Relaxed structures: CoPt3Ni3

The outermost plane of Pt on both faces of a (010) film of CoPt3Ni3 was replaced by Ru, Pd or Au. The film has 28 atoms in its cell. They relaxed, at the in-plane lattice that an earlier step gave it.

A (010) film of CoPt3Ni3, about 7 Å thick (on the ordered crystal's own axes), spin-polarized, relaxed in PBEsol:
28
Lattice="18.5943 0 0 0 2.649 0 0 0 18.3722" pbc="T T F"
Pt 3.653 1.324 6.295
Ni 6.983 1.324 6.452
Ni 1.166 1.324 6.58
Pt 14.575 1.324 6.613
Ni 9.563 1.324 6.675
Pt 17.226 1.324 6.678
Co 11.902 1.324 6.777
Pt 5.377 0 7.898
Co 2.486 0 8.124
Ni 0.073 0 8.281
Pt 8.117 0 8.273
Ni 10.677 0 8.424
Pt 13.188 0 8.519
Ni 15.877 0 8.461
Ni 1.38 1.324 9.948
Pt 3.891 1.324 9.853
Ni 6.58 1.324 9.911
Ni 9.37 1.324 10.091
Pt 17.414 1.324 10.099
Co 11.783 1.324 10.248
Pt 14.674 1.324 10.474
Co 2.605 0 11.595
Ni 0.266 0 11.697
Pt 7.929 0 11.695
Pt 5.278 0 11.759
Ni 10.464 0 11.792
Ni 16.28 0 11.92
Pt 12.95 0 12.077

A (010) film of CoPt3Ni3, about 7 Å thick (on the ordered crystal's own axes), with Ru for the outermost Pt, spin-polarized, relaxed in PBEsol:
28
Lattice="18.5943 0 0 0 2.649 0 0 0 18.783" pbc="T T F"
Ru 3.625 1.324 6.552
Ni 6.986 1.324 6.661
Ni 1.203 1.324 6.808
Pt 14.577 1.324 6.799
Ni 9.549 1.324 6.891
Pt 17.239 1.324 6.895
Co 11.9 1.324 6.982
Pt 5.327 0 8.037
Co 2.539 0 8.321
Ni 0.09 0 8.494
Pt 8.095 0 8.494
Ni 10.67 0 8.609
Pt 13.202 0 8.707
Ni 15.861 0 8.657
Pt 3.905 1.324 10.076
Ni 6.563 1.324 10.126
Ni 1.373 1.324 10.174
Ni 9.387 1.324 10.289
Pt 17.392 1.324 10.289
Co 11.837 1.324 10.462
Pt 14.624 1.324 10.746
Co 2.602 0 11.801
Ni 0.252 0 11.892
Pt 7.942 0 11.888
Pt 5.28 0 11.984
Ni 10.5 0 11.975
Ni 16.284 0 12.122
Ru 12.922 0 12.231

A (010) film of CoPt3Ni3, about 7 Å thick (on the ordered crystal's own axes), with Pd for the outermost Pt, spin-polarized, relaxed in PBEsol:
28
Lattice="18.5943 0 0 0 2.649 0 0 0 18.783" pbc="T T F"
Pd 3.677 1.324 6.454
Ni 6.953 1.324 6.685
Ni 1.173 1.324 6.801
Pt 14.572 1.324 6.821
Ni 9.566 1.324 6.892
Pt 17.223 1.324 6.891
Co 11.901 1.324 6.984
Pt 5.353 0 8.12
Co 2.508 0 8.308
Ni 0.08 0 8.485
Pt 8.118 0 8.484
Ni 10.683 0 8.644
Pt 13.184 0 8.73
Ni 15.872 0 8.669
Ni 1.386 1.324 10.139
Pt 3.887 1.324 10.053
Ni 6.575 1.324 10.114
Ni 9.377 1.324 10.298
Pt 17.415 1.324 10.299
Co 11.805 1.324 10.475
Pt 14.651 1.324 10.663
Co 2.604 0 11.799
Ni 0.269 0 11.891
Pt 7.926 0 11.892
Pt 5.275 0 11.962
Ni 10.47 0 11.982
Ni 16.25 0 12.099
Pd 12.974 0 12.329

A (010) film of CoPt3Ni3, about 7 Å thick (on the ordered crystal's own axes), with Au for the outermost Pt, spin-polarized, relaxed in PBEsol:
28
Lattice="18.5943 0 0 0 2.649 0 0 0 18.783" pbc="T T F"
Au 3.668 1.324 6.314
Ni 7.015 1.324 6.656
Ni 1.13 1.324 6.771
Ni 9.6 1.324 6.908
Pt 14.544 1.324 6.857
Pt 17.187 1.324 6.883
Co 11.925 1.324 7.033
Pt 5.395 0 8.079
Co 2.46 0 8.292
Ni 0.055 0 8.464
Pt 8.134 0 8.482
Ni 10.689 0 8.682
Ni 15.87 0 8.685
Pt 13.19 0 8.803
Pt 3.893 1.324 9.98
Ni 1.391 1.324 10.101
Ni 6.573 1.324 10.098
Ni 9.352 1.324 10.319
Pt 17.431 1.324 10.301
Co 11.757 1.324 10.491
Pt 14.693 1.324 10.704
Co 2.628 0 11.75
Ni 0.303 0 11.876
Pt 5.246 0 11.926
Pt 7.89 0 11.9
Ni 10.427 0 12.012
Ni 16.312 0 12.127
Au 12.965 0 12.469
